Computed properties of ScCd2AsO6 (P4/mmm)

ScCd2AsO6 was modelled from ScCd2VO6 (P4/mmm; itself made from SrTiO3 by substitution) by replacing V by As.

PBEsol: plane-wave DFT (Quantum ESPRESSO), gave the structure
PET-OMat-S: machine-learned potential, relaxed for itself

Computing times, on virtual CPUs of a shared server
Method | k-points | One run
PBEsol (Quantum ESPRESSO) | 8×8×4 | 1.7 min on 4 CPUs
PET-OMat-S | n/a | under 1 s on 1 CPU
One run is the wall time to compute the 10-atom cell from scratch, at fixed geometry with those k-points, plus any analysis of its bands, orbitals and charges, which differs between methods.

A machine-learned potential finds that this structure, once disturbed, distorts and gains at least 304 meV per atom. The density of states is a broadened average over interpolated bands, and can be 20% or more from the value at the Fermi level itself. The orbitals' densities at the program's own Fermi level add up to more than the PBEsol density of states. Two such values in three are over 10% too low, and some by half.

The crystal is tetragonal (P4/mmm). Its primitive cell in extended XYZ format, in Å:
10
Lattice="3.9227 0 0 0 3.9227 0 0 0 7.5631" pbc="T T T"
O 0 1.961 0
O 1.961 0 0
O 1.961 1.961 5.831
O 0 1.961 3.782
O 1.961 0 3.782
O 1.961 1.961 1.732
Sc 1.961 1.961 3.782
As 1.961 1.961 0
Cd 0 0 5.497
Cd 0 0 2.067

At 0 K, PET-OMat-S finds it unstable, with imaginary vibration at the zone centre (down to 267i cm⁻¹).

Formation energy (eV/atom): PBEsol gives −1.456
Volume per atom (Å³): PBEsol gives 11.64, PET-OMat-S gives 12.08
Density of states at E_F (states/eV per atom): PBEsol gives 0.02

It has no band gap in PBEsol.